Relaxed structures: Si2CN4

Films of Si2CN4 with (100) faces were cut to different thicknesses. Each has the bulk's composition, and bare surfaces. Indices refer to the conventional cell of the ordered crystal (Aea2). The in-plane lattice was held at the bulk's, and all atoms relaxed.

Si2CN4 (Aea2), relaxed in PBE (VASP):
{"group": "Aea2", "cell": {"a": 5.528, "b": 14.006, "c": 4.896}, "sites": [["C", "4a", 0, 0, 0.9816], ["N", "8b", 0.034, 0.0854, 0.9872], ["N", "8b", 0.1268, 0.2293, 0.5917], ["Si", "8b", 0.0978, 0.2026, 0.9363]]}

The (100) surface of Si2CN4 (Aea2), 5.5 Å film, relaxed in PBE (VASP):
14
Lattice="7.4187 -0.0001 0 -1.6156 4.6218 0 0 0 17.1652" pbc="T T F"
N 2.918 3.123 6.478
N 5.5 1.837 6.779
Si 3.841 1.885 6.977
C 6.577 2.357 7.066
N 0.229 2.815 7.363
Si 1.785 3.504 7.653
N 3.19 0.6 7.91
N 2.382 2.911 9.256
Si 2.592 1.193 9.512
N 1.037 0.504 9.803
C 7.385 0.046 10.1
Si 3.034 4.196 10.188
N 4.692 4.148 10.386
N 3.726 0.812 10.688

The (100) surface of Si2CN4 (Aea2), 8.3 Å film, relaxed in PBE (VASP):
21
Lattice="7.4187 -0.0001 0 -1.6156 4.6218 0 0 0 19.9289" pbc="T T F"
N 3.267 3.272 6.554
N 5.78 1.854 6.842
Si 4.129 1.986 7.031
C -0.562 2.432 6.998
N 0.515 2.94 7.151
Si 2.036 3.608 7.641
N 3.395 0.7 7.911
N 2.402 2.959 9.256
Si 2.59 1.233 9.393
N 1.076 0.449 9.606
C -0.031 0.088 9.964
N 4.682 4.302 10.323
Si 3.009 3.973 10.536
N 3.697 0.818 10.673
N 2.711 3.054 12.018
Si 3.578 1.554 12.288
N 5.184 1.979 12.777
C 6.343 2.253 12.931
Si 1.336 3.603 12.898
N 0.127 2.471 13.087
N 2.825 0.525 13.374

The (100) surface of Si2CN4 (Aea2), 11.1 Å film, relaxed in PBE (VASP):
28
Lattice="7.4187 -0.0001 0 -1.6156 4.6218 0 0 0 22.6926" pbc="T T F"
N 3.138 3.225 6.566
N 5.651 1.803 6.82
Si 4.003 1.936 7.03
C -0.696 2.39 6.971
N 0.378 2.909 7.115
Si 1.895 3.559 7.638
N 3.273 0.653 7.916
N 2.224 2.902 9.259
Si 2.447 1.184 9.388
N 0.959 0.37 9.574
C 7.248 0.033 9.877
N 4.518 4.267 10.164
Si 2.87 3.928 10.504
N 3.56 0.771 10.671
N 2.752 3.081 12.022
Si 3.677 1.617 12.189
N 5.326 1.956 12.529
C 6.44 2.344 12.816
N 0.151 2.681 13.118
Si 1.64 3.495 13.305
N 3.031 0.591 13.433
N 2.465 2.964 14.777
Si 2.702 1.248 15.055
N 1.186 0.598 15.578
C 0.112 0.079 15.722
Si 3.195 4.247 15.663
N 4.844 4.113 15.873
N 3.946 0.914 16.126

The (100) surface of Si2CN4 (Aea2), 13.8 Å film, relaxed in PBE (VASP):
35
Lattice="7.4187 -0.0001 0 -1.6156 4.6218 0 0 0 25.4564" pbc="T T F"
N 3.408 3.32 6.583
N 5.915 1.889 6.849
Si 4.266 2.028 7.049
C -0.431 2.479 6.984
N 0.645 2.998 7.111
Si 2.157 3.65 7.646
N 3.528 0.743 7.926
N 2.476 2.988 9.267
Si 2.679 1.267 9.386
N 1.178 0.467 9.54
C 0.058 0.131 9.881
N 4.755 4.37 10.206
Si 3.104 4.013 10.523
N 3.765 0.839 10.686
N 2.971 3.167 12.041
Si 3.833 1.671 12.215
N 5.46 1.938 12.64
C -0.827 2.367 12.728
N 0.324 2.736 12.816
Si 1.764 3.54 13.241
N 3.121 0.626 13.415
N 2.335 2.933 14.77
Si 2.49 1.205 14.934
N 0.977 0.456 15.25
C 7.291 0.066 15.575
N 4.591 4.253 15.917
Si 2.918 3.944 16.07
N 3.621 0.795 16.189
N 2.58 3.005 17.531
Si 3.458 1.512 17.81
N 5.047 1.943 18.345
Si 1.203 3.55 18.408
C 6.211 2.207 18.473
N -0.001 2.414 18.607
N 2.685 0.474 18.873
